Computed properties of Ca3YAu4Li4 (Cm)

This crystal was derived from CaAuAg (Imm2) by replacing Ag by Li, then replacing 25% of the Ca by Y in an ordered pattern.

Method
The DFT code relaxed the cell in r2SCAN, with the DFT code's soft PAW datasets, plane waves to 500 eV, Gaussian smearing of 0.1 eV. A copy was also relaxed with PBEsol and the machine-learned potential PET-MAD-S 1.6.

Computing times, on virtual CPUs of a shared AMD EPYC server
Method | k-points | One run
r2SCAN | 5×5×5 | 2.3 min on 1 CPU
PBEsol | 5×5×5 | 94 s on 1 CPU
r2SCAN+SOC | 5×5×5 | 2.6 min on 2 CPUs
PET-MAD-S 1.6 | n/a | under 1 s on 1 CPU
One run is the wall time to compute the 12-atom cell from scratch, at fixed geometry with those k-points, plus any analysis of its bands, orbitals and charges, which differs between methods.

The density of states is a broadened average over interpolated bands, and can be 20% or more from the value at the Fermi level itself.

Structure
The crystal is monoclinic (Cm). Its primitive cell in extended XYZ format, in Å:
12
Lattice="-2.2324 3.7774 -3.8554 -2.2324 -3.7774 -3.8554 -6.6698 -3.7774 3.8394" pbc="T T T"
Y -2.267 -3.777 -3.819
Ca -6.642 -3.777 -3.791
Ca -8.882 -3.777 -0.68
Ca -4.467 -3.777 -0.718
Li -4.469 1.465 -2.89
Li -6.659 -2.271 0.944
Li -8.892 -1.506 -2.912
Li -4.469 -1.465 -2.89
Au -2.204 -1.6 -1.582
Au -6.713 -1.484 -1.534
Au -4.481 -2.293 2.322
Au -4.436 -2.177 -5.437

Stability
At 0 K, r2SCAN finds no imaginary vibration at the zone centre. Its r2SCAN energy of mixing from CaAuLi and YAuLi in the Imm2 structure is −4 meV/atom.

Properties
Property | r2SCAN | PBEsol | PET-MAD-S 1.6
Formation energy (eV/atom) | −0.563 | −0.519 | −0.550
Volume per atom (Å³) | 21.59 | 20.96 | 21.65
Bulk modulus (GPa) | n/a | n/a | 38
Density of states within 0.4 eV of E_F (states/eV per atom) | 0.51 | 0.56 | n/a

It has no band gap in r2SCAN.